Relaxed structures: BeSe

The amount of I in BeSe was varied, by putting it in place of one Se atom in cells of 54, 32 and 16 atoms. In each cell the atoms and the lattice relaxed.

BeSe (F-43m), relaxed in AM05 (Quantum ESPRESSO):
{"group": "F-43m", "cell": {"a": 5.131}, "sites": [["Be", "4a", 0, 0, 0], ["Se", "4c", 0.25, 0.25, 0.25]]}

BeSe (F-43m), relaxed in vdW-DF3-opt1 (Quantum ESPRESSO):
{"group": "F-43m", "cell": {"a": 5.144}, "sites": [["Be", "4a", 0, 0, 0], ["Se", "4c", 0.25, 0.25, 0.25]]}

I substituting for Se in BeSe (F-43m), 3.7% I, relaxed in r2SCAN (our DFT code):
{"group": "F-43m", "cell": {"a": 15.545}, "sites": [["Be", "4a", 0, 0, 0], ["Be", "16e", 0.1564, 0.1564, 0.6564], ["Be", "16e", 0.1669, 0.1669, 0.3331], ["Be", "24f", 0, 0, 0.3343], ["Be", "48h", 0.0009, 0.167, 0.167], ["I", "4d", 0.25, 0.25, 0.75], ["Se", "16e", 0.0833, 0.0833, 0.0833], ["Se", "16e", 0.0835, 0.0835, 0.4165], ["Se", "24g", 0.0836, 0.25, 0.25], ["Se", "48h", 0.0821, 0.0821, 0.7503]]}

I substituting for Se in BeSe (F-43m), 3.7% I, relaxed in PBEsol (our DFT code):
{"group": "F-43m", "cell": {"a": 15.441}, "sites": [["Be", "4a", 0, 0, 0], ["Be", "16e", 0.1569, 0.1569, 0.6569], ["Be", "16e", 0.167, 0.167, 0.333], ["Be", "24f", 0, 0, 0.3343], ["Be", "48h", 0.0009, 0.167, 0.167], ["I", "4d", 0.25, 0.25, 0.75], ["Se", "16e", 0.0833, 0.0833, 0.0833], ["Se", "16e", 0.0836, 0.0836, 0.4164], ["Se", "24g", 0.0836, 0.25, 0.25], ["Se", "48h", 0.0821, 0.0821, 0.7505]]}

I substituting for Se in BeSe (F-43m), 3.7% I, relaxed in HSE06 (VASP):
{"group": "F-43m", "cell": {"a": 15.485}, "sites": [["Be", "4a", 0, 0, 0], ["Be", "16e", 0.1568, 0.1568, 0.6568], ["Be", "16e", 0.1667, 0.1667, 0.3333], ["Be", "24f", 0, 0, 0.3343], ["Be", "48h", 0.0011, 0.167, 0.167], ["I", "4d", 0.25, 0.25, 0.75], ["Se", "16e", 0.0834, 0.0834, 0.0834], ["Se", "16e", 0.0834, 0.0834, 0.4166], ["Se", "24g", 0.0837, 0.25, 0.25], ["Se", "48h", 0.0821, 0.0821, 0.7505]]}

I substituting for Se in BeSe (F-43m), 6.25% I, spin-polarized, relaxed in r2SCAN (our DFT code):
{"group": "I-43m", "cell": {"a": 10.395}, "sites": [["Be", "8c", 0.1432, 0.1432, 0.1432], ["Be", "24g", 0.1244, 0.1244, 0.6251], ["I", "2a", 0, 0, 0], ["Se", "6b", 0, 0, 0.5], ["Se", "24g", 0.0004, 0.2524, 0.7476]]}

I substituting for Se in BeSe (F-43m), 6.25% I, spin-polarized, relaxed in PBEsol (our DFT code):
{"group": "I-43m", "cell": {"a": 10.323}, "sites": [["Be", "8c", 0.1424, 0.1424, 0.1424], ["Be", "24g", 0.1245, 0.1245, 0.6251], ["I", "2a", 0, 0, 0], ["Se", "6b", 0, 0, 0.5], ["Se", "24g", 0.0008, 0.2524, 0.7476]]}

I substituting for Se in BeSe (F-43m), 6.25% I, spin-polarized, relaxed in HSE06 (VASP):
{"group": "I-43m", "cell": {"a": 10.35}, "sites": [["Be", "8c", 0.1409, 0.1409, 0.1409], ["Be", "24g", 0.1237, 0.1237, 0.6246], ["I", "2a", 0, 0, 0], ["Se", "6b", 0, 0, 0.5], ["Se", "24g", 0.0003, 0.2523, 0.7477]]}

I substituting for Se in BeSe (F-43m), 12.5% I, relaxed in r2SCAN (our DFT code):
{"group": "F-43m", "cell": {"a": 10.488}, "sites": [["Be", "16e", 0.1032, 0.1032, 0.6032], ["Be", "16e", 0.1251, 0.1251, 0.1251], ["I", "4d", 0.25, 0.25, 0.75], ["Se", "4c", 0.25, 0.25, 0.25], ["Se", "24f", 0, 0, 0.2467]]}

I substituting for Se in BeSe (F-43m), 12.5% I, relaxed in PBEsol (our DFT code):
{"group": "F-43m", "cell": {"a": 10.402}, "sites": [["Be", "16e", 0.1058, 0.1058, 0.6058], ["Be", "16e", 0.1253, 0.1253, 0.1253], ["I", "4d", 0.25, 0.25, 0.75], ["Se", "4c", 0.25, 0.25, 0.25], ["Se", "24f", 0, 0, 0.2467]]}

I substituting for Se in BeSe (F-43m), 12.5% I, relaxed in AM05 (Quantum ESPRESSO):
{"group": "F-43m", "cell": {"a": 10.416}, "sites": [["Be", "16e", 0.1046, 0.1046, 0.6046], ["Be", "16e", 0.1252, 0.1252, 0.1252], ["I", "4d", 0.25, 0.25, 0.75], ["Se", "4c", 0.25, 0.25, 0.25], ["Se", "24f", 0, 0, 0.2465]]}

I substituting for Se in BeSe (F-43m), 12.5% I, relaxed in vdW-DF3-opt1 (Quantum ESPRESSO):
{"group": "F-43m", "cell": {"a": 10.437}, "sites": [["Be", "16e", 0.1057, 0.1057, 0.6057], ["Be", "16e", 0.1253, 0.1253, 0.1253], ["I", "4d", 0.25, 0.25, 0.75], ["Se", "4c", 0.25, 0.25, 0.25], ["Se", "24f", 0, 0, 0.2468]]}

I substituting for Se in BeSe (F-43m), 12.5% I, relaxed in HSE06 (VASP):
{"group": "F-43m", "cell": {"a": 10.441}, "sites": [["Be", "16e", 0.1047, 0.1047, 0.6047], ["Be", "16e", 0.1252, 0.1252, 0.1252], ["I", "4d", 0.25, 0.25, 0.75], ["Se", "4c", 0.25, 0.25, 0.25], ["Se", "24f", 0, 0, 0.2469]]}
